Relaxed structures: AgTeI

Films of AgTeI were cut with (010), (100) or (110) faces. Each has the bulk's composition, and bare surfaces. Indices refer to the conventional cell of the ordered crystal (C2/m). The in-plane lattice was held at the bulk's, and all atoms relaxed.

The (010) surface of AgTeI (C2/m), 10.5 Å film, relaxed in r2SCAN:
30
Lattice="11.3944 -0.1222 0 -1.0027 8.1986 0 0 0 21.3953" pbc="T T F"
I 0.389 2.054 6.089
I 10.003 6.023 6.089
Te 7.344 1.672 6.612
Te 3.048 6.404 6.612
Ag 2.338 3.841 6.739
Ag 8.054 4.235 6.739
I 4.114 2.267 8.343
I 6.277 5.809 8.343
Ag 1.486 0.851 8.388
Ag 8.906 7.225 8.388
Te 9.26 1.706 8.54
Te 1.131 6.37 8.54
Te 7.406 1.642 10.698
I 0.641 2.28 10.698
Ag 3.639 3.748 10.698
Ag 6.752 4.328 10.698
I 9.751 5.796 10.698
Te 2.986 6.435 10.698
Te 9.26 1.706 12.856
Te 1.131 6.37 12.856
Ag 1.486 0.851 13.007
Ag 8.906 7.225 13.007
I 4.114 2.267 13.052
I 6.277 5.809 13.052
Ag 2.338 3.841 14.657
Ag 8.054 4.235 14.657
Te 7.344 1.672 14.783
Te 3.048 6.404 14.783
I 0.389 2.054 15.306
I 10.003 6.023 15.306

The (010) surface of AgTeI (C2/m), 10.5 Å film, relaxed in PBEsol:
30
Lattice="10.9378 0.0008 0 -0.8759 8.0259 0 0 0 21.3953" pbc="T T F"
I 0.421 2.025 6.212
I 9.64 6.001 6.212
Te 6.999 1.969 6.774
Te 3.063 6.058 6.774
Ag 2.524 3.508 7.045
Ag 7.538 4.519 7.045
Ag 1.336 0.695 8.504
I 4.119 1.72 8.468
I 5.943 6.307 8.468
Ag 8.726 7.331 8.504
Te 9.038 1.947 8.635
Te 1.024 6.08 8.635
Te 7.046 1.931 10.698
I 0.803 2.384 10.698
Ag 3.637 3.459 10.698
Ag 6.425 4.567 10.698
I 9.259 5.642 10.698
Te 3.016 6.096 10.698
Te 9.038 1.947 12.761
Te 1.024 6.08 12.761
Ag 1.336 0.695 12.891
I 4.119 1.72 12.927
I 5.943 6.307 12.927
Ag 8.726 7.331 12.891
Ag 2.524 3.508 14.35
Ag 7.538 4.519 14.35
Te 6.999 1.969 14.621
Te 3.063 6.058 14.621
I 0.421 2.025 15.183
I 9.64 6.001 15.183

The (100) surface of AgTeI (C2/m), 10.9 Å film, relaxed in r2SCAN:
12
Lattice="8.259 0 0 0 4.2458 0 0 0 21.8498" pbc="T T F"
I 2.136 2.123 6.22
Ag 0.464 0 7.012
Te 6.05 0 7.226
Ag 3.06 2.123 8.915
Te 5.783 2.123 9.167
I 1.428 0 10.072
I 5.616 0 11.778
Te 1.261 2.123 12.682
Ag 3.984 2.123 12.935
Te 0.994 0 14.623
Ag 6.581 0 14.837
I 4.908 2.123 15.63

The (100) surface of AgTeI (C2/m), 10.9 Å film, relaxed in PBEsol:
12
Lattice="8.0735 0 0 0 4.1976 0 0 0 21.8498" pbc="T T F"
I 2.098 2.099 6.361
Ag 0.434 0 7.063
Te 5.874 0 7.294
Ag 2.964 2.099 9.032
Te 5.643 2.099 9.252
I 1.329 0 10.076
I 5.557 0 11.774
Te 1.243 2.099 12.598
Ag 3.922 2.099 12.817
Te 1.012 0 14.555
Ag 6.452 0 14.786
I 4.788 2.099 15.489

The (110) surface of AgTeI (C2/m), 11.7 Å film, relaxed in r2SCAN:
18
Lattice="6.914 -0.0772 0 -2.7989 7.2386 0 0 0 24.0191" pbc="T T F"
I 0.266 0.879 6.092
Ag 2.608 1.785 7.162
Te 4.662 3.54 7.185
Ag 5.376 0.808 8.194
Te 2.887 4.868 8.726
I 0.215 7.182 9.476
I -0.282 2.459 10.378
Ag 2.552 2.088 11.292
Te 3.911 4.461 11.381
Te 1.765 5.873 12.638
Ag 5.923 1.006 12.727
I 1.843 0.712 13.641
I 5.461 3.151 14.543
Te 2.789 5.465 15.293
Ag 3.099 2.287 15.825
Te 1.014 6.793 16.834
Ag 5.867 1.31 16.857
I 1.295 2.293 17.928

The (110) surface of AgTeI (C2/m), 11.7 Å film, relaxed in PBEsol:
18
Lattice="6.7692 0.0004 0 -2.6622 6.9504 0 0 0 24.0191" pbc="T T F"
I 0.596 0.99 6.247
Te 4.994 3.443 7.301
Ag 2.89 1.817 7.378
Ag 5.534 0.755 8.327
Te 3.078 4.812 8.717
I 0.427 6.847 9.557
I -0.116 2.431 10.413
Ag 2.625 1.964 11.367
Te 3.938 4.294 11.429
Te 1.731 5.732 12.59
Ag 5.707 1.112 12.652
I 1.679 0.645 13.606
I 5.243 3.18 14.462
Te 2.592 5.214 15.302
Ag 2.798 2.321 15.692
Ag 5.442 1.259 16.641
Te 0.675 6.583 16.719
I 0.967 2.085 17.772
